Relaxed structures: InGa2BP4

The Ga and In atoms of InGa2BP4 were arranged in different patterns on the sites that they share. All patterns used one cell of 16 atoms with 6 of these sites, and the atoms and the lattice relaxed.

InGa2BP4 (P1), relaxed in HSE06 (VASP):
16
Lattice="-7.5455 0.0097 -0.0098 3.7846 -3.7781 5.3766 -3.7708 3.8144 5.3929" pbc="T T T"
P -1.89 -0.058 1.091
P -5.648 0.016 1.157
In -1.875 1.876 2.698
P -3.77 -2.136 4.102
P 0.012 -2.057 4.152
P -7.479 2.114 4.214
P -3.834 2.191 4.174
In -3.758 0.015 5.332
Ga -0.001 0.021 5.368
P -5.732 0.106 6.711
P -1.806 0.028 6.776
Ga -1.87 -1.848 8.091
Ga -5.649 1.907 8.086
Ga -1.877 1.913 8.087
B -3.735 0.038 10.73
B -0.021 0.035 10.719

InGa2BP4 (P1), relaxed in PBEsol (VASP):
16
Lattice="-7.5158 0.0077 -0.0103 3.7691 -3.7625 5.3476 -3.7546 3.8051 5.3678" pbc="T T T"
P -1.883 -0.062 1.081
P -5.625 0.017 1.151
Ga -5.635 1.92 2.702
In -1.865 1.864 2.686
P -3.755 -2.137 4.078
P 0.011 -2.05 4.133
P -7.447 2.113 4.201
P -3.82 2.2 4.155
In -3.741 0.017 5.29
Ga -0.002 0.022 5.334
P -1.798 0.032 6.743
P -5.71 0.109 6.674
Ga -5.624 1.908 8.047
Ga -1.87 1.915 8.048
B -3.72 0.045 10.683
B -0.019 0.043 10.676

InGa2BP4 (P1), relaxed in r2SCAN (VASP):
16
Lattice="-7.5625 0.009 -0.014 3.7957 -3.7765 5.3716 -3.7759 3.8154 5.3856" pbc="T T T"
P -1.896 -0.059 1.092
P -5.653 0.015 1.164
Ga -5.664 1.927 2.708
In -1.878 1.875 2.697
P -3.778 -2.134 4.091
P 0.014 -2.05 4.142
P -7.491 2.112 4.203
P -3.846 2.192 4.166
In -3.761 0.015 5.327
Ga 0.004 0.024 5.363
P -5.744 0.109 6.7
P -1.802 0.029 6.769
Ga -5.658 1.91 8.075
Ga -1.875 1.917 8.077
B -3.732 0.039 10.714
B -0.03 0.037 10.698

InGa2BP4 (Imm2), relaxed in HSE06 (VASP):
{"group": "Imm2", "cell": {"a": 7.514, "b": 7.531, "c": 10.861}, "sites": [["B", "4d", 0, 0.2426, 0.9958], ["Ga", "4c", 0.2489, 0, 0.7515], ["Ga", "4d", 0, 0.2483, 0.4992], ["In", "4c", 0.2476, 0, 0.2508], ["P", "2a", 0, 0, 0.0952], ["P", "2a", 0, 0, 0.6252], ["P", "2b", 0, 0.5, 0.108], ["P", "2b", 0, 0.5, 0.613], ["P", "8e", 0.2255, 0.2411, 0.891]]}

InGa2BP4 (Imm2), relaxed in PBEsol (VASP):
{"group": "Imm2", "cell": {"a": 7.488, "b": 7.504, "c": 10.814}, "sites": [["B", "4d", 0, 0.2432, 0.9961], ["Ga", "4c", 0.2496, 0, 0.7516], ["Ga", "4d", 0, 0.2479, 0.4989], ["In", "4c", 0.2465, 0, 0.2508], ["P", "2a", 0, 0, 0.0939], ["P", "2a", 0, 0, 0.6255], ["P", "2b", 0, 0.5, 0.1076], ["P", "2b", 0, 0.5, 0.6128], ["P", "8e", 0.2252, 0.2409, 0.8914]]}

InGa2BP4 (Imm2), relaxed in r2SCAN (VASP):
{"group": "Imm2", "cell": {"a": 7.512, "b": 7.549, "c": 10.856}, "sites": [["B", "4d", 0, 0.2406, 0.9952], ["Ga", "4c", 0.2492, 0, 0.7515], ["Ga", "4d", 0, 0.2486, 0.4995], ["In", "4c", 0.2474, 0, 0.2511], ["P", "2a", 0, 0, 0.0951], ["P", "2a", 0, 0, 0.625], ["P", "2b", 0, 0.5, 0.1092], ["P", "2b", 0, 0.5, 0.6129], ["P", "8e", 0.226, 0.2406, 0.8908]]}

InGa2BP4 (Pm), relaxed in HSE06 (VASP):
{"group": "Pm", "cell": {"a": 6.573, "b": 3.752, "c": 6.641, "beta": 110.51}, "sites": [["B", "1b", 0.9967, 0.5, 0.0038], ["Ga", "1a", 0.5022, 0, 0.0022], ["Ga", "1b", 0.4985, 0.5, 0.4999], ["In", "1a", 0.0054, 0, 0.5043], ["P", "1a", 0.1091, 0, 0.9067], ["P", "1a", 0.6107, 0, 0.371], ["P", "1b", 0.1199, 0.5, 0.326], ["P", "1b", 0.6576, 0.5, 0.8861]]}

InGa2BP4 (Pm), relaxed in PBEsol (VASP):
{"group": "Pm", "cell": {"a": 6.542, "b": 3.737, "c": 6.619, "beta": 110.45}, "sites": [["B", "1a", 0.9961, 0, 0.0028], ["Ga", "1a", 0.4986, 0, 0.5005], ["Ga", "1b", 0.5015, 0.5, 0.0018], ["In", "1b", 0.0071, 0.5, 0.5055], ["P", "1a", 0.1199, 0, 0.3244], ["P", "1a", 0.6572, 0, 0.886], ["P", "1b", 0.1085, 0.5, 0.9079], ["P", "1b", 0.6109, 0.5, 0.371]]}
